Relaxed structures: ZrAl2Si

In ZrAl2Si, every Si atom was replaced by Ga or Ge. Each began in the structure of ZrAl2Si, and the atoms and the lattice relaxed within its symmetry.

ZrAl2Si (I4/mmm), relaxed in LDA (ABINIT):
{"group": "I4/mmm", "cell": {"a": 3.794, "c": 8.931}, "sites": [["Al", "4d", 0, 0.5, 0.25], ["Si", "2b", 0, 0, 0.5], ["Zr", "2a", 0, 0, 0]]}

ZrAl2Si (I4/mmm), relaxed in MS1 (VASP):
{"group": "I4/mmm", "cell": {"a": 3.846, "c": 9.084}, "sites": [["Al", "4d", 0, 0.5, 0.25], ["Si", "2b", 0, 0, 0.5], ["Zr", "2a", 0, 0, 0]]}

ZrAl2Ga (I4/mmm), relaxed in LDA (ABINIT):
{"group": "I4/mmm", "cell": {"a": 3.858, "c": 9.011}, "sites": [["Al", "4d", 0, 0.5, 0.25], ["Ga", "2b", 0, 0, 0.5], ["Zr", "2a", 0, 0, 0]]}

ZrAl2Ga (I4/mmm), relaxed in MS1 (VASP):
{"group": "I4/mmm", "cell": {"a": 3.914, "c": 9.169}, "sites": [["Al", "4d", 0, 0.5, 0.25], ["Ga", "2b", 0, 0, 0.5], ["Zr", "2a", 0, 0, 0]]}

ZrAl2Ge (I4/mmm), relaxed in PBEsol (VASP):
{"group": "I4/mmm", "cell": {"a": 3.87, "c": 9.114}, "sites": [["Al", "4d", 0, 0.5, 0.25], ["Ge", "2b", 0, 0, 0.5], ["Zr", "2a", 0, 0, 0]]}

ZrAl2Ge (I4/mmm), relaxed in LDA (ABINIT):
{"group": "I4/mmm", "cell": {"a": 3.836, "c": 9.047}, "sites": [["Al", "4d", 0, 0.5, 0.25], ["Ge", "2b", 0, 0, 0.5], ["Zr", "2a", 0, 0, 0]]}

ZrAl2Ge (I4/mmm), relaxed in MS1 (VASP):
{"group": "I4/mmm", "cell": {"a": 3.878, "c": 9.194}, "sites": [["Al", "4d", 0, 0.5, 0.25], ["Ge", "2b", 0, 0, 0.5], ["Zr", "2a", 0, 0, 0]]}

ZrAl2Ga (I4/mmm), held on the lattice of ZrAl2Si, relaxed in r2SCAN (VASP):
{"group": "I4/mmm", "cell": {"a": 3.84, "c": 9.033}, "sites": [["Al", "4d", 0, 0.5, 0.25], ["Ga", "2b", 0, 0, 0.5], ["Zr", "2a", 0, 0, 0]]}

ZrAl2Ga (I4/mmm), held on the lattice of ZrAl2Si, relaxed in PBEsol (VASP):
{"group": "I4/mmm", "cell": {"a": 3.826, "c": 8.999}, "sites": [["Al", "4d", 0, 0.5, 0.25], ["Ga", "2b", 0, 0, 0.5], ["Zr", "2a", 0, 0, 0]]}

ZrAl2Ga (I4/mmm), held on the lattice of ZrAl2Si, relaxed in LDA (ABINIT):
{"group": "I4/mmm", "cell": {"a": 3.794, "c": 8.931}, "sites": [["Al", "4d", 0, 0.5, 0.25], ["Ga", "2b", 0, 0, 0.5], ["Zr", "2a", 0, 0, 0]]}

ZrAl2Ga (I4/mmm), held on the lattice of ZrAl2Si, relaxed in MS1 (VASP):
{"group": "I4/mmm", "cell": {"a": 3.846, "c": 9.084}, "sites": [["Al", "4d", 0, 0.5, 0.25], ["Ga", "2b", 0, 0, 0.5], ["Zr", "2a", 0, 0, 0]]}
